Relaxed structures: K2NaCl3

The amount of Se in strained K2NaCl3 was varied, by putting it in place of one Cl atom (next to 6 K) in cells of 24 and 12 atoms. In each cell the atoms and the lattice normal to the strained plane relaxed.

K2NaCl3 (P-3m1), under +1.5% of biaxial strain in the (0001) plane ({111} on the underlying cubic axes), relaxed in PBEsol (GPAW) (doubtful):
{"group": "P-3m1", "cell": {"a": 4.314, "c": 10.287}, "sites": [["Cl", "1b", 0, 0, 0.5], ["Cl", "2d", "1/3", "2/3", 0.856], ["K", "2d", "1/3", "2/3", 0.3221], ["Na", "1a", 0, 0, 0]]}

Se substituting for Cl (next to 6 K) in K2NaCl3 (P-3m1), under +1.5% of biaxial strain in the (0001) plane ({111} on the underlying cubic axes), 8.33% Se, spin-polarized, relaxed in PBEsol (GPAW) (doubtful):
{"group": "P-3m1", "cell": {"a": 8.627, "c": 10.47}, "sites": [["Cl", "2d", "1/3", "2/3", 0.1393], ["Cl", "3f", 0, 0.5, 0.5], ["Cl", "6i", 0.168, 0.336, 0.8581], ["K", "2d", "1/3", "2/3", 0.6766], ["K", "6i", 0.1703, 0.3405, 0.3141], ["Na", "1a", 0, 0, 0], ["Na", "3e", 0, 0.5, 0], ["Se", "1b", 0, 0, 0.5]]}

Se substituting for Cl (next to 6 K) in K2NaCl3 (P-3m1), under +1.5% of biaxial strain in the (0001) plane ({111} on the underlying cubic axes), 16.7% Se, spin-polarized, relaxed in PBEsol (GPAW):
12
Lattice="-4.3135 0 0 2.1568 -3.7356 0 0 0 21.3774" pbc="T T T"
Cl -2.157 -1.245 1.286
K 0 -2.49 3.122
Se 0 0 5.344
K -2.157 -1.245 7.567
Cl 0 -2.49 9.402
Na 0 0 10.885
Cl -2.157 -1.245 12.367
K 0 -2.49 14.2
Cl 0 0 16.033
K -2.157 -1.245 17.866
Cl 0 -2.49 19.699
Na 0 0 21.181
